Relaxed structures: Ba2SrAl2As4

In Ba2SrAl2As4, every Ba atom was replaced by Ca or Ra. Each began in the structure of Ba2SrAl2As4, and the atoms and the lattice relaxed within its symmetry.

Ba2SrAl2As4 (C2/m), relaxed in PBEsol (VASP):
{"group": "C2/m", "cell": {"a": 16.167, "b": 4.165, "c": 7.812, "beta": 110.48}, "sites": [["Al", "4i", 0.1714, 0.5, 0.9745], ["As", "4i", 0.0277, 0.5, 0.736], ["As", "4i", 0.2123, 0, 0.1817], ["Ba", "4i", 0.1252, 0, 0.5477], ["Sr", "2a", 0, 0, 0]]}

Ba2SrAl2As4 (C2/m), relaxed in N12 (VASP):
{"group": "C2/m", "cell": {"a": 16.15, "b": 4.129, "c": 7.9, "beta": 111.81}, "sites": [["Al", "4i", 0.1726, 0.5, 0.9705], ["As", "4i", 0.0258, 0.5, 0.7386], ["As", "4i", 0.2116, 0, 0.1762], ["Ba", "4i", 0.1252, 0, 0.5621], ["Sr", "2a", 0, 0, 0]]}

Ca2SrAl2As4 (C2/m), relaxed in PBEsol (VASP):
{"group": "C2/m", "cell": {"a": 15.578, "b": 4.027, "c": 7.363, "beta": 110.18}, "sites": [["Al", "4i", 0.1741, 0.5, 0.9853], ["As", "4i", 0.0283, 0.5, 0.7173], ["As", "4i", 0.2181, 0, 0.2122], ["Ca", "4i", 0.1209, 0, 0.5447], ["Sr", "2a", 0, 0, 0]]}

Ra2SrAl2As4 (C2/m), relaxed in N12 (VASP):
{"group": "C2/m", "cell": {"a": 16.296, "b": 4.175, "c": 8.024, "beta": 111.33}, "sites": [["Al", "4i", 0.172, 0.5, 0.9686], ["As", "4i", 0.0265, 0.5, 0.744], ["As", "4i", 0.2097, 0, 0.1678], ["Ra", "4i", 0.1267, 0, 0.5608], ["Sr", "2a", 0, 0, 0]]}

Ra2SrAl2As4 (C2/m), relaxed in r2SCAN (VASP):
{"group": "C2/m", "cell": {"a": 16.563, "b": 4.242, "c": 8.096, "beta": 110.71}, "sites": [["Al", "4i", 0.1714, 0.5, 0.9712], ["As", "4i", 0.0297, 0.5, 0.7463], ["As", "4i", 0.2113, 0, 0.1678], ["Ra", "4i", 0.125, 0, 0.5465], ["Sr", "2a", 0, 0, 0]]}

Ra2SrAl2As4 (C2/m), held on the lattice of Ba2SrAl2As4, relaxed in PBEsol (VASP):
{"group": "C2/m", "cell": {"a": 16.167, "b": 4.168, "c": 7.808, "beta": 110.48}, "sites": [["Al", "4i", 0.1708, 0.5, 0.9738], ["As", "4i", 0.027, 0.5, 0.7398], ["As", "4i", 0.2113, 0, 0.1768], ["Ra", "4i", 0.1268, 0, 0.5462], ["Sr", "2a", 0, 0, 0]]}

Ra2SrAl2As4 (C2/m), held on the lattice of Ba2SrAl2As4, relaxed in N12 (VASP):
{"group": "C2/m", "cell": {"a": 16.15, "b": 4.132, "c": 7.895, "beta": 111.81}, "sites": [["Al", "4i", 0.1721, 0.5, 0.9695], ["As", "4i", 0.0254, 0.5, 0.7421], ["As", "4i", 0.21, 0, 0.1715], ["Ra", "4i", 0.127, 0, 0.5585], ["Sr", "2a", 0, 0, 0]]}

Ra2SrAl2As4 (C2/m), held on the lattice of Ba2SrAl2As4, relaxed in r2SCAN (VASP):
{"group": "C2/m", "cell": {"a": 16.403, "b": 4.193, "c": 7.965, "beta": 110.98}, "sites": [["Al", "4i", 0.1715, 0.5, 0.9725], ["As", "4i", 0.0291, 0.5, 0.745], ["As", "4i", 0.2116, 0, 0.1716], ["Ra", "4i", 0.1255, 0, 0.5441], ["Sr", "2a", 0, 0, 0]]}
